Computed properties of SnGeSi3 (Imm2)

The starting structure is that of Si (Fd-3m), with 1/5 of the Si replaced by Sn and 1/5 of the Si replaced by Ge in one ordered arrangement.

Method
We optimised the atoms and lattice with plane-wave r2SCAN in VASP, keeping the symmetry. We then ran the hybrid HSE06 (VASP) on the result. For comparison we relaxed it with PBEsol (VASP).

Computing times, on virtual CPUs of a shared Intel Xeon server
Method | k-points | One run
r2SCAN (VASP) | 7×7×7 | not given
r2SCAN (GPAW) | 7×7×7 | 30 min on 8 CPUs
PBEsol (VASP) | 7×7×7 | not given
rSCAN (VASP) | 7×7×7 | not given
HSE06 (VASP) | 4×4×4 | not given
One run is the wall time to compute the 10-atom cell from scratch, at fixed geometry with those k-points, plus any analysis of its bands, orbitals and charges, which differs between methods.

Properties
Band gap (eV): r2SCAN gives 0.54, HSE06 gives 0.89, PBEsol gives 0.26
Formation energy (eV/atom): r2SCAN gives 0.096, PBEsol gives 0.086
Volume per atom (Å³): r2SCAN gives 23.22, PBEsol gives 23.09
Harmonic-mean hole mass (m_e): r2SCAN gives 0.15

In r2SCAN the gap is indirect; the valence edge is mainly Si p and Sn p.

Stability
At 0 K, the machine-learned potential PET-OMat-S finds no imaginary vibration in a supercell of 80 atoms. In r2SCAN it is unstable against its elements.

Structure
The crystal is orthorhombic (Imm2). Its primitive cell in JSON:
{"lattice_angstrom": [[-4.029, 0.0, 0.0], [0.0, 0.0, -5.7243], [2.0145, -10.0689, -2.8621]], "species": ["Si", "Si", "Si", "Si", "Si", "Si", "Ge", "Ge", "Sn", "Sn"], "fractional": [[0.7067, 0.0568, 0.4134], [0.5, 0.273, 0.0], [0.2933, 0.4702, 0.5866], [0.098, 0.6267, 0.1961], [0.902, 0.8228, 0.8039], [0.0, 0.4986, 0.0], [0.8002, 0.7009, 0.6004], [0.1998, 0.3013, 0.3996], [0.6022, 0.8977, 0.2043], [0.3978, 0.102, 0.7957]]}